Relaxed structures: Ba2FeBiO6

Films of Ba2FeBiO6 with (110) faces were cut to different thicknesses. Each has the bulk's composition, and bare surfaces. The in-plane lattice was held at the bulk's, and all atoms relaxed.

Ba2FeBiO6 (Fm-3m), spin-polarized, not the ground state, relaxed in PBEsol:
{"group": "Fm-3m", "cell": {"a": 8.242}, "sites": [["Ba", "8c", 0.25, 0.25, 0.25], ["Bi", "4a", 0, 0, 0], ["Fe", "4b", 0, 0, 0.5], ["O", "24e", 0, 0, 0.2725]]}

The (110) surface of Ba2FeBiO6 (Fm-3m), 5.8 Å film, spin-polarized, not the ground state, relaxed in r2SCAN:
20
Lattice="5.8608 0 0 0 8.2884 0 0 0 18.5659" pbc="T T F"
O 1.514 0 6.624
O 4.346 0 6.624
Bi 2.93 4.144 7.375
Fe 2.93 0 7.474
O 2.93 1.777 7.916
O 2.93 6.511 7.916
Ba 0 1.879 8.053
Ba 0 6.409 8.053
O 1.464 4.144 8.77
O 4.396 4.144 8.77
O 1.466 0 9.796
O 4.395 0 9.796
Ba 2.93 2.265 10.513
Ba 2.93 6.024 10.513
O 0 2.367 10.65
O 0 5.921 10.65
Fe 0 4.144 11.092
Bi 0 0 11.191
O 1.416 4.144 11.942
O 4.445 4.144 11.942

The (110) surface of Ba2FeBiO6 (Fm-3m), 5.8 Å film, spin-polarized, not the ground state, relaxed in PBEsol:
20
Lattice="5.8282 0 0 0 8.2423 0 0 0 18.5659" pbc="T T F"
O 1.5 0 6.687
O 4.328 0 6.687
Bi 2.914 4.121 7.411
Fe 2.914 0 7.545
O 2.914 1.79 7.947
O 2.914 6.452 7.947
Ba 0 1.862 8.066
Ba 0 6.38 8.066
O 1.438 4.121 8.815
O 4.391 4.121 8.815
O 1.476 0 9.751
O 4.352 0 9.751
Ba 2.914 2.259 10.5
Ba 2.914 5.983 10.5
O 0 2.331 10.619
O 0 5.911 10.619
Fe 0 4.121 11.021
Bi 0 0 11.154
O 1.414 4.121 11.879
O 4.415 4.121 11.879

The (110) surface of Ba2FeBiO6 (Fm-3m), 8.7 Å film, spin-polarized, not the ground state, relaxed in r2SCAN:
30
Lattice="5.8608 0 0 0 8.2884 0 0 0 21.4799" pbc="T T F"
O 1.588 0 6.629
O 4.273 0 6.629
Fe 2.93 0 7.636
Ba 0 1.844 7.847
Bi 2.93 4.144 7.797
Ba 0 6.444 7.847
O 2.93 1.863 7.94
O 2.93 6.425 7.94
O 1.408 4.144 9.198
O 4.453 4.144 9.198
O 1.453 0 9.278
O 4.407 0 9.278
Bi 0 0 10.74
Ba 2.93 2.002 10.74
O 0 2.172 10.74
Fe 0 4.144 10.74
O 0 6.116 10.74
Ba 2.93 6.286 10.74
O 1.453 0 12.202
O 4.407 0 12.202
O 1.408 4.144 12.282
O 4.453 4.144 12.282
O 2.93 1.863 13.539
O 2.93 6.425 13.539
Ba 0 1.844 13.633
Ba 0 6.444 13.633
Bi 2.93 4.144 13.683
Fe 2.93 0 13.844
O 1.588 0 14.851
O 4.273 0 14.851

The (110) surface of Ba2FeBiO6 (Fm-3m), 8.7 Å film, spin-polarized, not the ground state, relaxed in PBEsol:
30
Lattice="5.8282 0 0 0 8.2423 0 0 0 21.4799" pbc="T T F"
O 1.561 0 6.656
O 4.267 0 6.656
Fe 2.914 0 7.656
Bi 2.914 4.121 7.804
Ba 0 1.825 7.875
Ba 0 6.417 7.875
O 2.914 1.856 7.958
O 2.914 6.386 7.958
O 1.388 4.121 9.217
O 4.44 4.121 9.217
O 1.463 0 9.272
O 4.365 0 9.272
Bi 0 0 10.74
Ba 2.914 1.998 10.74
O 0 2.175 10.74
Fe 0 4.121 10.74
O 0 6.067 10.74
Ba 2.914 6.244 10.74
O 1.463 0 12.208
O 4.365 0 12.208
O 1.388 4.121 12.262
O 4.44 4.121 12.262
O 2.914 1.856 13.522
O 2.914 6.386 13.522
Ba 0 1.825 13.605
Ba 0 6.417 13.605
Bi 2.914 4.121 13.676
Fe 2.914 0 13.824
O 1.561 0 14.824
O 4.267 0 14.824

The (110) surface of Ba2FeBiO6 (Fm-3m), 11.7 Å film, spin-polarized, not the ground state, relaxed in r2SCAN:
40
Lattice="5.8608 0 0 0 8.2884 0 0 0 24.394" pbc="T T F"
O 1.585 0 6.659
O 4.276 0 6.659
Bi 2.93 4.144 7.634
Fe 2.93 0 7.661
Ba 0 1.852 7.837
Ba 0 6.437 7.837
O 2.93 1.871 7.931
O 2.93 6.417 7.931
O 1.394 4.144 9.005
O 4.467 4.144 9.005
O 1.501 0 9.337
O 4.36 0 9.337
Ba 2.93 2.067 10.602
O 0 2.297 10.561
O 0 5.991 10.561
Ba 2.93 6.221 10.602
Fe 0 4.144 10.66
Bi 0 0 10.814
O 1.354 4.144 11.871
O 4.507 4.144 11.871
O 1.576 0 12.524
O 4.285 0 12.524
Bi 2.93 4.144 13.58
Fe 2.93 0 13.734
O 2.93 1.847 13.833
Ba 0 2.077 13.792
Ba 0 6.212 13.792
O 2.93 6.441 13.833
O 1.43 4.144 15.057
O 4.431 4.144 15.057
O 1.536 0 15.389
O 4.325 0 15.389
O 0 2.273 16.463
O 0 6.015 16.463
Ba 2.93 2.292 16.557
Ba 2.93 5.996 16.557
Fe 0 4.144 16.733
Bi 0 0 16.76
O 1.346 4.144 17.735
O 4.515 4.144 17.735

The (110) surface of Ba2FeBiO6 (Fm-3m), 11.7 Å film, spin-polarized, not the ground state, relaxed in PBEsol:
40
Lattice="5.8282 0 0 0 8.2423 0 0 0 24.394" pbc="T T F"
O 1.563 0 6.698
O 4.265 0 6.698
Bi 2.914 4.121 7.649
Fe 2.914 0 7.706
Ba 0 1.823 7.867
Ba 0 6.419 7.867
O 2.914 1.874 7.951
O 2.914 6.368 7.951
O 1.368 4.121 9.028
O 4.46 4.121 9.028
O 1.515 0 9.344
O 4.314 0 9.344
O 0 2.285 10.528
O 0 5.957 10.528
Ba 2.914 2.067 10.579
Fe 0 4.121 10.633
Ba 2.914 6.175 10.579
Bi 0 0 10.832
O 1.332 4.121 11.808
O 4.496 4.121 11.808
O 1.582 0 12.586
O 4.246 0 12.586
Bi 2.914 4.121 13.562
Fe 2.914 0 13.761
Ba 0 2.054 13.815
Ba 0 6.188 13.815
O 2.914 1.836 13.866
O 2.914 6.406 13.866
O 1.399 4.121 15.05
O 4.429 4.121 15.05
O 1.546 0 15.366
O 4.282 0 15.366
O 0 2.247 16.443
O 0 5.995 16.443
Ba 2.914 2.298 16.527
Ba 2.914 5.944 16.527
Bi 0 0 16.745
Fe 0 4.121 16.688
O 1.351 4.121 17.696
O 4.477 4.121 17.696
